Tetragonal Ca2VO4 from first principles

The starting structure is a calculated one from the Alexandria database (agm005905359).

How was it computed?
The geometry is from r2SCAN (VASP, 520 eV cutoff) under symmetry constraints. Single-point runs followed with the hybrid HSE06 (VASP) and LDA+U (GPAW; U = 3.25 eV on V 3d). Values from PBEsol (VASP) follow a separate relaxation.

Computing times, on virtual CPUs of a shared Intel Xeon server
Method | k-points | One run
r2SCAN (VASP) | 5×5×5 | not given
PBEsol (VASP) | 5×5×5 | not given
LDA+U (GPAW) | 5×5×5 | 5.4 min on 8 CPUs
MS2 (VASP) | 5×5×5 | not given
SCAN+rVV10 (VASP) | 5×5×5 | not given
HSE06 (VASP) | 3×3×3 | not given
One run is the wall time to compute the 14-atom cell from scratch, at fixed geometry with those k-points, plus any analysis of its bands, orbitals and charges, which differs between methods.

Optical values are for the mean permittivity over polarisations, from direct transitions, broadened by 0.1 eV or more, and lack excitons, local fields and phonons. They have a k-mesh of their own (8×8×8), which can leave them a few per cent off. For HSE06 they come from the transitions of r2SCAN, all moved by the difference between the direct gaps, which can jump by a few tenths of an eV where that gap changes its k-point or its bands. The onset of absorption is not the band gap. In tests on known crystals, it was typically 23% too low in PBEsol and 8% too low in r2SCAN, but 9% too high with the hybrid HSE06. Where d or f shells are partly filled, semilocal DFT can put their empty levels several eV too low, or make an insulator a metal, and the spectrum is then far off. In tests on transparent crystals, the index at 589 nm was typically 11% too high in PBEsol and 6% too high in r2SCAN, and 3 or 4% off with the hybrid HSE06. In tests on known crystals, the index and extinction at 193 nm were typically 0.1 off, and at times 0.6. A method whose gap is too narrow can find absorption in a crystal that is really transparent at that wavelength. The spins were started parallel.

Where are the atoms?
The crystal is tetragonal, I-42d (No. 122), with a = 7.770 Å, c = 6.958 Å. Its sites are O 16e (0.205, 0.042, 0.111); Ca 8d (1/4, 0.213, 0.375); V 4a (0, 0, 0). Ca has 6 O at 2.29 to 2.54 Å; V has 4 O at 1.80 Å.

What does the calculation predict?
Property | Method and value
Band gap (eV) | r2SCAN gives 0.34, HSE06 gives 2.44, PBEsol gives 0.00, LDA+U gives 1.55
Formation energy (eV/atom) | r2SCAN gives −3.048, PBEsol gives −2.833
Spin moment per atom (μB) | r2SCAN gives 0.14, HSE06 gives 0.14, PBEsol gives 0.14, LDA+U gives 0.14
Volume per atom (Å³) | r2SCAN gives 15.00, PBEsol gives 14.71
Onset of strong absorption (10 per μm), in eV | r2SCAN gives 4.34, HSE06 gives 6.32
Reflectance at 589 nm (%) | r2SCAN gives 10.6, HSE06 gives 8.5, PBEsol gives 12.1
Refractive index at 589 nm | r2SCAN gives 1.96, HSE06 gives 1.83, PBEsol gives 2.06
Extinction coefficient at 193 nm | r2SCAN gives 0.98, HSE06 gives 0.21, PBEsol gives 1.06

In r2SCAN the valence edge is mainly V d and O p; the conduction edge is mainly V d.

What is known of its stability?
In r2SCAN an antiparallel order lies 5 meV per V atom lower and has a gap of 0.84 eV.